Relaxed structures: Na3CrO4

The outermost plane of O on both faces of a (100) film of Na3CrO4 was replaced by S or Se. The film has 32 atoms in its cell. They relaxed, at the in-plane lattice that an earlier step gave it.

A (100) film of Na3CrO4, about 10 Å thick (on the ordered crystal's own axes), spin-polarized, relaxed in PBEsol:
32
Lattice="9.3202 0 0 0 5.018 0 0 0 22.5128" pbc="T T F"
O 8.004 2.064 6.723
O 1.316 2.954 6.723
Na 7.44 0.089 7.559
Cr 0 2.509 7.631
Na 1.88 4.929 7.559
Na 4.66 2.509 7.676
O 0.522 1.288 8.677
O 8.798 3.73 8.677
O 5.712 0.938 8.77
O 3.608 4.08 8.77
Cr 4.66 0 9.784
Na 7.178 2.445 9.945
Na 2.143 2.573 9.945
Na 0 0 10.443
O 3.637 0.988 10.757
O 5.683 4.03 10.757
O 8.297 1.521 11.756
O 1.023 3.497 11.756
Na 4.66 2.509 12.07
Na 2.518 0.064 12.568
Na 6.803 4.954 12.568
Cr 0 2.509 12.728
O 1.052 1.571 13.743
O 8.268 3.447 13.743
O 5.182 1.221 13.835
O 4.138 3.797 13.835
Na 0 0 14.837
Cr 4.66 0 14.882
Na 2.78 2.42 14.953
Na 6.54 2.598 14.953
O 3.344 0.445 15.79
O 5.976 4.573 15.79

A (100) film of Na3CrO4, about 10 Å thick (on the ordered crystal's own axes), with S for the outermost O, spin-polarized, relaxed in PBEsol:
32
Lattice="9.3202 0 0 0 5.018 0 0 0 22.0651" pbc="T T F"
S 1.815 2.236 6.287
S 7.506 2.782 6.287
Na 4.66 2.509 7.106
Na 7.368 0.221 7.247
Na 1.952 4.797 7.247
Cr 0 2.509 7.438
O 9.057 1.234 8.478
O 0.264 3.784 8.478
O 5.579 1.033 8.592
O 3.741 3.985 8.592
Cr 4.66 0 9.556
Na 7.186 2.418 9.582
Na 2.134 2.6 9.582
Na 0 0 10.322
O 3.575 0.905 10.511
O 5.745 4.113 10.511
O 8.235 1.604 11.554
O 1.085 3.414 11.554
Na 4.66 2.509 11.743
Na 2.526 0.091 12.483
Cr 0 2.509 12.509
Na 6.794 4.927 12.483
O 0.919 1.476 13.473
O 8.401 3.542 13.473
O 4.397 1.275 13.587
O 4.924 3.743 13.587
Cr 4.66 0 14.627
Na 2.708 2.288 14.818
Na 6.612 2.73 14.818
Na 0 0 14.959
S 6.475 0.273 15.778
S 2.845 4.745 15.778

A (100) film of Na3CrO4, about 10 Å thick (on the ordered crystal's own axes), with Se for the outermost O, spin-polarized, relaxed in PBEsol:
32
Lattice="9.3202 0 0 0 5.018 0 0 0 22.0651" pbc="T T F"
Se 1.863 2.225 6.079
Se 7.457 2.793 6.079
Na 4.66 2.509 7.11
Na 7.329 0.228 7.253
Na 1.991 4.79 7.253
Cr 0 2.509 7.394
O 9.043 1.234 8.426
O 0.277 3.784 8.426
O 5.578 1.036 8.627
O 3.743 3.982 8.627
Cr 4.66 0 9.586
Na 7.183 2.424 9.582
Na 2.137 2.594 9.582
Na 0 0 10.279
O 3.577 0.909 10.54
O 5.743 4.109 10.54
O 8.237 1.6 11.525
O 1.083 3.418 11.525
Na 4.66 2.509 11.786
Na 2.523 0.085 12.483
Cr 0 2.509 12.479
Na 6.797 4.933 12.483
O 0.918 1.473 13.438
O 8.403 3.545 13.438
O 4.383 1.275 13.639
O 4.937 3.743 13.639
Cr 4.66 0 14.672
Na 2.669 2.281 14.812
Na 6.651 2.737 14.812
Na 0 0 14.955
Se 6.523 0.284 15.986
Se 2.797 4.734 15.986
